Computed properties of Ti5NbRh2 (P-4m2)

This crystal was derived from Ta5NbRh2 (P-4m2) by replacing Ta by Ti.

Our DFT code relaxed the cell in r2SCAN, with our DFT code's soft PAW datasets, plane waves to 500 eV, Gaussian smearing of 0.1 eV. That geometry also served for the hybrid HSE06 (our DFT code) and the hybrid HSE12+SOC (our DFT code). A copy was also relaxed with PBEsol (our DFT code).

Computing times, on virtual CPUs of a shared AMD EPYC server
Method | k-points | One run
r2SCAN (our DFT code) | 7×7×8 | 52 s on 1 CPU
r2SCAN (VASP) | 7×7×8 | not given
PBEsol (our DFT code) | 7×7×8 | 36 s on 1 CPU
r2SCAN+SOC (our DFT code) | 7×7×8 | 92 s on 1 CPU
r2SCAN-L (VASP) | 7×7×8 | not given
HSE06 (our DFT code) | 6×6×7 | 2.2 min on 4 CPUs
HSE12+SOC (our DFT code) | 6×6×7 | 5.1 min on 16 CPUs
PBEsol+DMFT (w2dynamics) | 8×8×8 | not given
One run is the wall time to compute the 8-atom cell from scratch, at fixed geometry with those k-points, plus any analysis of its bands, orbitals and charges, which differs between methods. DMFT's k-points and times are for primitive cells, which can have fewer atoms, and one run covers its bands and all the iterations of its loop.

HSE06 tends to make a metal's bands too wide and its moments too large, so a GGA is often nearer to measurement. HSE12+SOC tends to make a metal's bands too wide and its moments too large, so a GGA is often nearer to measurement. HSE12 is a refit of the screened hybrid HSE06, with more exact exchange. The density of states is a broadened average over interpolated bands, and can be 20% or more from the value at the Fermi level itself.

Formation energy (eV/atom): r2SCAN gives −0.433, PBEsol gives −0.425
Volume per atom (Å³): r2SCAN gives 15.88, PBEsol gives 15.46
Bulk modulus (GPa): PBEsol gives 171
Density of states at E_F (states/eV per atom): r2SCAN gives 1.21, HSE06 gives 0.90, PBEsol gives 1.31, HSE12+SOC gives 0.70
Shear modulus (GPa): PBEsol gives 30
Debye temperature from elasticity (K): PBEsol gives 277
Highest phonon at Γ (cm⁻¹): PBEsol gives 316

It has no band gap in r2SCAN, and the states at the Fermi level are mainly Ti d. It has none in HSE06 or HSE12+SOC either. The machine-learned potential PET-OMAD-S disagrees on the shear modulus, giving 47 GPa. Dynamical mean-field theory (PBEsol+DMFT in w2dynamics; U = 3 eV and J = 0.48 eV on Nb d; U = 4.5 eV and J = 0.67 eV on Rh d; U = 3.7 eV and J = 0.57 eV on Ti d) describes the paramagnet at 600 K. Such results depend on U and J. The paramagnet is a Fermi liquid. It has a mass enhancement of 1.2 and no large unscreened d moment.

At 0 K, PBEsol finds an imaginary vibration in a supercell of 64 atoms, which may only come from too few k-points.

The crystal is tetragonal, P-4m2 (No. 115), with a = 5.074 Å, c = 4.934 Å. Its sites are Nb 1d (0, 0, 1/2); Rh 2g (0, 1/2, 0.253); Ti 1a (0, 0, 0), 4k (1/2, 0.249, 0.248).